Crystal record: MgHfO3 (P4mm)

The starting structure is that of BaTiO3 (P4mm), with Ba replaced by Mg and Ti replaced by Hf.

We optimised the atoms and lattice with plane-wave LDA in VASP, keeping the symmetry. We then ran G0W0@PBE (ABINIT) on the result. For comparison we relaxed it with the machine-learned potential MACE-MPA-0+D3(BJ).

Computing times, on virtual CPUs of a shared server
Method | k-points | One run
LDA (VASP) | 6×6×6 | not given
TASK (GPAW) | 6×6×6 | 2.3 min on 2 CPUs
r2SCANh (VASP) | 4×4×3 | not given
G0W0@PBE (ABINIT) | 3×3×3 | not given
MACE-MPA-0+D3(BJ) | n/a | under 1 s on 1 CPU
One run is the wall time to compute the 5-atom cell from scratch, at fixed geometry with those k-points, plus any analysis of its bands, orbitals and charges, which differs between methods.

A machine-learned potential finds that this structure, once disturbed, distorts and gains at least 318 meV per atom. The G0W0@PBE k-mesh misses a band edge, which was reached by a step of 0.36 eV along the LDA bands. A static permittivity above about 25 can be sensitive to the pseudopotential for Hf. Programs then differ by 10 to 40%, and two that agree can share an error.

data_MgHfO3
_symmetry_space_group_name_H-M 'P4mm'
_symmetry_Int_Tables_number 99
_cell_length_a 3.93
_cell_length_b 3.93
_cell_length_c 4.244
_cell_angle_alpha 90
_cell_angle_beta 90
_cell_angle_gamma 90
loop_
_atom_site_label
_atom_site_fract_x
_atom_site_fract_y
_atom_site_fract_z
O1 0 0.5 0.9729
O2 0 0 0.5385
Mg1 0.5 0.5 0.7875
Hf1 0 0 0.0882

Property | Method and value
Band gap (eV) | LDA gives 1.97, G0W0@PBE gives 3.38
Formation energy (eV/atom) | LDA gives −3.244, MACE-MPA-0+D3(BJ) gives −3.065
Volume per atom (Å³) | LDA gives 13.11, MACE-MPA-0+D3(BJ) gives 13.88
Mean static permittivity | LDA gives 33.7
Harmonic-mean electron mass (m_e) | LDA gives 0.394

In LDA the gap is indirect; the valence edge is mainly O p; the conduction edge is mainly Mg s and O s. TASK in the program GPAW disagrees on the band gap, giving 4.59 eV.

At 0 K, LDA finds it unstable against strain.